Relaxed structures: CrPd6Zn

In CrPd6Zn, one Pd atom in 24 (next to 2 Cr, 8 Pd and 2 Zn) was replaced by Ni, Pt or Au. All runs used one cell of 32 atoms, in which the atoms and the lattice relaxed.

Ni substituting for Pd (next to 2 Cr, 8 Pd and 2 Zn) in CrPd6Zn (Pmmm), 1 in 24, spin-polarized, relaxed in PBEsol:
32
Lattice="0 7.7015 0.0002 -7.6293 0 0 -3.8146 0.0002 7.6462" pbc="T T T"
Cr -7.629 0.021 0.011
Cr -3.815 0.003 0.015
Pd -5.784 1.925 0.021
Pd -1.846 1.925 0.021
Cr -7.629 3.829 0.013
Cr -3.815 3.847 0.014
Pd -5.722 5.776 0.009
Pd -1.907 5.776 0.009
Ni -7.629 1.929 1.831
Pd -5.767 0.024 1.887
Pd -1.862 0.024 1.887
Pd -3.815 1.924 1.892
Pd -5.763 3.828 1.887
Pd -1.866 3.828 1.887
Pd -7.629 5.775 1.886
Pd -3.815 5.778 1.891
Zn -7.629 0.001 3.822
Zn -3.815 0.01 3.811
Pd -9.452 1.926 3.795
Pd -5.807 1.926 3.795
Zn -7.629 3.849 3.821
Zn -3.815 3.841 3.811
Pd -5.718 5.776 3.821
Pd -1.911 5.776 3.821
Pd -3.815 1.926 5.701
Pd -9.537 0.006 5.762
Pd -5.721 0.006 5.762
Pd -7.629 1.924 5.821
Pd -9.535 3.845 5.762
Pd -5.723 3.845 5.762
Pd -7.629 5.777 5.764
Pd -3.815 5.775 5.768

Ni substituting for Pd (next to 2 Cr, 8 Pd and 2 Zn) in CrPd6Zn (Pmmm), 1 in 24, spin-polarized, relaxed in HSE06 (doubtful):
32
Lattice="0 7.8352 -0.0008 -7.7032 0 0 -3.8516 -0.0008 7.8185" pbc="T T T"
Cr -3.852 0.017 0.028
Pd -5.863 1.96 0.035
Pd -1.84 1.96 0.035
Cr -3.852 3.898 0.029
Pd -5.781 5.874 0.011
Pd -1.922 5.874 0.011
Pd -3.852 5.876 1.95
Pd -5.853 0.035 1.969
Pd -1.85 0.035 1.969
Ni -7.703 1.955 1.962
Pd -3.852 1.961 1.979
Pd -5.859 3.885 1.973
Pd -1.844 3.885 1.973
Pd -7.703 5.878 1.973
Zn -3.852 0.015 3.89
Pd -9.498 1.958 3.875
Pd -5.908 1.958 3.875
Zn -3.852 3.902 3.885
Pd -5.773 5.877 3.893
Pd -1.93 5.877 3.893
Zn -7.703 7.783 3.948
Zn -7.703 3.969 3.952
Pd -9.641 0.013 5.844
Pd -5.765 0.013 5.844
Pd -3.852 1.958 5.765
Pd -9.641 3.902 5.839
Pd -5.765 3.902 5.839
Pd -3.852 5.873 5.82
Pd -7.703 5.877 5.881
Pd -7.703 1.956 5.95
Cr -3.852 3.94 7.776
Cr -3.852 7.814 7.783

Pt substituting for Pd (next to 2 Cr, 8 Pd and 2 Zn) in CrPd6Zn (Pmmm), 1 in 24, spin-polarized, relaxed in PBEsol:
32
Lattice="0 7.7019 0 -7.6958 0 0 -3.8479 0 7.652" pbc="T T T"
Cr -7.696 0.01 0.007
Cr -7.696 3.841 0.007
Pd -5.774 5.777 0.001
Pd -1.922 5.777 0.001
Pt -7.696 1.925 1.852
Pd -3.848 1.926 1.895
Pd -5.771 3.852 1.888
Pd -1.925 3.852 1.888
Pd -7.696 5.777 1.892
Pd -3.848 5.776 1.885
Pd -5.771 7.701 1.889
Pd -1.925 7.701 1.889
Zn -3.848 0.002 3.826
Pd -9.602 1.926 3.824
Pd -5.79 1.926 3.824
Zn -3.848 3.849 3.826
Zn -7.696 3.859 3.833
Pd -5.766 5.776 3.828
Pd -1.929 5.776 3.828
Zn -7.696 7.694 3.833
Pd -3.848 1.925 5.749
Pd -7.696 1.926 5.776
Pd -9.623 3.852 5.765
Pd -5.769 3.852 5.765
Pd -7.696 5.776 5.765
Pd -3.848 5.777 5.771
Pd -9.622 7.701 5.765
Pd -5.769 7.701 5.765
Pd -9.609 1.925 7.647
Pd -5.782 1.925 7.647
Cr -7.696 3.858 7.649
Cr -7.696 7.695 7.649

Pt substituting for Pd (next to 2 Cr, 8 Pd and 2 Zn) in CrPd6Zn (Pmmm), 1 in 24, spin-polarized, relaxed in r2SCAN:
32
Lattice="0 7.7888 -0.0001 -7.7716 0 0 -3.8858 -0.0001 7.7322" pbc="T T T"
Cr -7.772 0.009 0.006
Cr -7.772 3.886 0.006
Pd -5.829 5.84 0.001
Pd -1.943 5.84 0.001
Pt -7.772 1.949 1.899
Pd -3.886 1.945 1.942
Pd -5.826 3.895 1.938
Pd -1.946 3.895 1.938
Pd -7.772 5.84 1.938
Pd -3.886 5.844 1.935
Pd -5.83 7.788 1.936
Pd -1.942 7.788 1.936
Zn -3.886 0.001 3.866
Pd -9.695 1.946 3.864
Pd -5.848 1.946 3.864
Zn -7.772 3.9 3.871
Zn -3.886 3.893 3.866
Pd -5.823 5.843 3.869
Pd -1.949 5.843 3.869
Zn -7.772 7.783 3.871
Pd -7.772 1.944 5.813
Pd -3.886 1.95 5.777
Pd -9.713 3.896 5.795
Pd -5.831 3.896 5.795
Pd -7.772 5.845 5.796
Pd -3.886 5.838 5.809
Pd -9.719 7.788 5.798
Pd -5.824 7.788 5.798
Pd -9.708 1.949 7.727
Pd -5.835 1.949 7.727
Cr -7.772 3.901 7.731
Cr -7.772 7.782 7.731

Pt substituting for Pd (next to 2 Cr, 8 Pd and 2 Zn) in CrPd6Zn (Pmmm), 1 in 24, spin-polarized, relaxed in HSE06 (doubtful):
32
Lattice="0 7.8351 0.0014 -7.764 0 0 -3.882 0.0014 7.7955" pbc="T T T"
Cr -7.764 0.011 0.006
Cr -7.764 3.907 0.006
Cr -3.882 3.921 0.003
Pd -5.827 5.875 0.003
Pd -1.937 5.875 0.003
Cr -3.882 7.832 0.003
Pt -7.764 1.961 1.884
Pd -3.882 5.879 1.918
Pd -5.829 0.003 1.983
Pd -1.935 0.003 1.983
Pd -3.882 1.962 1.954
Pd -5.829 3.917 1.985
Pd -1.935 3.917 1.985
Pd -7.764 5.877 1.959
Zn -3.882 0.012 3.895
Pd -9.662 1.959 3.894
Pd -5.866 1.959 3.894
Zn -7.764 3.935 3.904
Zn -3.882 3.907 3.898
Pd -5.799 5.878 3.902
Pd -1.965 5.878 3.902
Zn -7.764 7.818 3.908
Pd -3.882 1.958 5.82
Pd -9.705 3.918 5.81
Pd -5.823 3.918 5.81
Pd -7.764 5.875 5.85
Pd -9.706 7.835 5.814
Pd -5.822 7.835 5.814
Pd -7.764 1.957 5.9
Pd -3.882 5.875 5.887
Pd -9.705 1.963 7.791
Pd -5.823 1.963 7.791

Au substituting for Pd (next to 2 Cr, 8 Pd and 2 Zn) in CrPd6Zn (Pmmm), 1 in 24, spin-polarized, relaxed in PBEsol:
32
Lattice="0 7.715 0 -7.7081 0 0 -3.8541 0 7.6691" pbc="T T T"
Cr -3.854 0.003 -0.001
Cr -3.854 3.855 -0.001
Au -7.708 1.929 1.917
Pd -3.854 1.929 1.886
Pd -5.77 3.867 1.89
Pd -1.938 3.867 1.89
Pd -7.708 5.786 1.886
Pd -3.854 5.786 1.887
Pd -5.77 7.706 1.89
Pd -1.938 7.706 1.89
Zn -3.854 0 3.834
Pd -5.762 1.929 3.844
Pd -1.947 1.929 3.844
Zn -3.854 3.858 3.834
Pd -5.782 5.786 3.833
Pd -1.926 5.786 3.833
Zn -7.708 3.885 3.859
Zn -7.708 7.687 3.859
Pd -9.634 -0.001 5.777
Pd -5.783 -0.001 5.777
Pd -7.708 1.929 5.772
Pd -3.854 1.929 5.79
Pd -9.634 3.858 5.777
Pd -5.782 3.858 5.777
Pd -7.708 5.786 5.788
Pd -3.854 5.786 5.767
Cr -3.854 3.885 7.643
Cr -3.854 7.687 7.642
Pd -9.628 1.929 7.662
Pd -5.789 1.929 7.662
Pd -9.636 5.786 7.666
Pd -5.78 5.786 7.666

Au substituting for Pd (next to 2 Cr, 8 Pd and 2 Zn) in CrPd6Zn (Pmmm), 1 in 24, spin-polarized, relaxed in r2SCAN:
32
Lattice="0 7.8002 0 -7.7948 0 0 -3.8974 0 7.7441" pbc="T T T"
Au -7.795 1.949 1.947
Pd -3.897 1.951 1.934
Pd -5.837 3.909 1.94
Pd -1.958 3.909 1.94
Pd -3.897 5.849 1.933
Pd -7.795 5.851 1.936
Pd -5.835 7.791 1.94
Pd -1.96 7.791 1.94
Zn -3.897 0.002 3.872
Pd -5.831 1.95 3.88
Pd -1.964 1.95 3.88
Zn -7.795 3.933 3.901
Zn -3.897 3.898 3.871
Pd -5.846 5.85 3.871
Pd -1.948 5.85 3.871
Zn -7.795 7.767 3.901
Pd -9.743 0 5.803
Pd -5.847 0 5.803
Pd -3.897 1.949 5.816
Pd -7.795 1.951 5.801
Pd -9.744 3.901 5.803
Pd -5.846 3.901 5.803
Pd -7.795 5.849 5.818
Pd -3.897 5.851 5.795
Cr -7.795 0.002 7.743
Pd -9.734 1.95 7.736
Pd -5.856 1.95 7.736
Cr -7.795 3.899 7.743
Cr -3.897 3.923 7.722
Pd -9.745 5.85 7.742
Pd -5.844 5.85 7.742
Cr -3.897 7.777 7.721

Au substituting for Pd (next to 2 Cr, 8 Pd and 2 Zn) in CrPd6Zn (Pmmm), 1 in 24, spin-polarized, relaxed in HSE06 (doubtful):
32
Lattice="0 7.8708 -0.0014 -7.7715 0 0 -3.8857 -0.0014 7.7999" pbc="T T T"
Cr -3.886 0.002 0.002
Cr -3.886 3.934 0
Pd -5.824 5.903 -0.001
Pd -1.947 5.903 -0.001
Pd -3.886 1.964 1.912
Pd -7.771 5.901 1.902
Pd -3.886 5.899 1.939
Au -7.771 1.965 1.963
Pd -5.825 3.94 1.987
Pd -1.946 3.94 1.987
Pd -5.825 7.863 1.986
Pd -1.947 7.863 1.986
Pd -5.792 1.967 3.906
Pd -1.979 1.967 3.906
Zn -3.886 3.943 3.896
Zn -7.771 3.967 3.928
Pd -9.7 5.903 3.895
Pd -5.843 5.903 3.895
Zn -7.771 7.839 3.929
Zn -3.886 7.862 3.894
Pd -9.713 0 5.814
Pd -5.83 0 5.814
Pd -7.771 1.972 5.843
Pd -9.718 3.936 5.813
Pd -5.825 3.936 5.813
Pd -3.886 5.908 5.846
Pd -3.886 1.967 5.894
Pd -7.771 5.903 5.888
Pd -9.707 1.966 7.795
Pd -5.836 1.966 7.795
Cr -3.886 3.957 7.778
Cr -3.886 7.845 7.775
